Triclinic Pd2SiGe5P4 from first principles

This crystal was modelled from PdSi3P2 (P1) by replacing 83.3% of the Si by Ge in an ordered pattern.

How was it computed?
We optimised the atoms and lattice with plane-wave r2SCAN. For comparison we relaxed it with the machine-learned potential PET-MAD-S 1.6 and the hybrid HISS.

Computing times, on virtual CPUs of a shared AMD EPYC server
Method | k-points | One run
r2SCAN | 7×6×4 | 4.4 min on 1 CPU
r2SCAN+D3(BJ)-ATM | 7×6×4 | 85 s on 2 CPUs
HSE06 | 7×6×4 | 98 s on 8 CPUs
HISS | 7×6×4 | 1.8 min on 8 CPUs
PET-MAD-S 1.6 | n/a | under 1 s on 1 CPU
One run is the wall time to compute the 12-atom cell from scratch, at fixed geometry with those k-points, plus any analysis of its bands, orbitals and charges, which differs between methods.

The formation energy's elemental references include orthorhombic P. HISS is a doubly range-separated hybrid on PBE, with exact exchange only at middle range. The density of states is a broadened average over interpolated bands, and can be 20% or more from the value at the Fermi level itself.

Where are the atoms?
The crystal is triclinic (P1). Its primitive cell in fractional coordinates:
a, b, c = 4.98, 5.676, 8.279 Å; α, β, γ = 91.98°, 93.16°, 108.33°
Ge 0.2009 0.7325 0.8403
Ge 0.3305 0.0334 0.2463
Ge 0.4953 0.2998 0.6744
Ge 0.7129 0.6136 0.1133
Ge 0.8116 0.8843 0.5146
Si 0.822 0.2465 0.1958
P 0.3346 0.3981 0.9246
P 0.4315 0.669 0.3279
P 0.6483 0.9769 0.7651
P 0.9428 0.5473 0.6014
Pd 0.9969 0.0096 0.001
Pd 0.1384 0.2847 0.4365

What is known of its stability?
At 0 K, PET-MAD-S 1.6 finds no imaginary vibration in a supercell of 48 atoms. Its r2SCAN energy of mixing from PdSi3P2 and PdGe3P2 in the P1 structure is +16 meV/atom.

What does the calculation predict?
Property | r2SCAN | PET-MAD-S 1.6 | HISS
Formation energy (eV/atom) | −0.191 | −0.191 | n/a
Volume per atom (Å³) | 18.46 | 18.52 | 18.03
Bulk modulus (GPa) | n/a | 92 | n/a
Density of states within 0.4 eV of E_F (states/eV per atom) | 0.12 | n/a | n/a

It has no band gap in r2SCAN.